Relaxed structures: SnBiSbTe4

Biaxial strain was applied to a sheet of SnBiSbTe4 in its plane. Positive strain is tensile. Only the atoms relaxed in the strained cells.

A sheet of SnBiSbTe4, -3% biaxial strain in its plane, relaxed in PBE (VASP):
7
Lattice="4.2788 0 0 -2.1394 3.7055 0 0 0 24.1831" pbc="T T F"
Te 0 0 6.321
Sb 2.139 1.235 8.016
Te 0 2.47 10.048
Sn 0 0 11.991
Te 2.139 1.235 13.94
Bi 0 2.47 16.09
Te 0 0 17.873

A sheet of SnBiSbTe4, -1.5% biaxial strain in its plane, relaxed in PBE (VASP):
7
Lattice="4.3449 0 0 -2.1725 3.7628 0 0 0 24.1831" pbc="T T F"
Te 0 0 6.404
Sb 2.172 1.254 8.071
Te 0 2.509 10.075
Sn 0 0 11.99
Te 2.172 1.254 13.916
Bi 0 2.509 16.035
Te 0 0 17.787

A sheet of SnBiSbTe4, +1.5% biaxial strain in its plane, relaxed in PBE (VASP):
7
Lattice="4.4773 0 0 -2.2386 3.8774 0 0 0 24.1831" pbc="T T F"
Te 0 0 6.565
Sb 2.239 1.292 8.174
Te 0 2.585 10.126
Sn 0 0 11.99
Te 2.239 1.292 13.87
Bi 0 2.585 15.932
Te 0 0 17.621

A sheet of SnBiSbTe4, +3% biaxial strain in its plane, relaxed in PBE (VASP):
7
Lattice="4.5434 0 0 -2.2717 3.9347 0 0 0 24.1831" pbc="T T F"
Te 0 0 6.645
Sb 2.272 1.312 8.224
Te 0 2.623 10.151
Sn 0 0 11.99
Te 2.272 1.312 13.847
Bi 0 2.623 15.882
Te 0 0 17.539
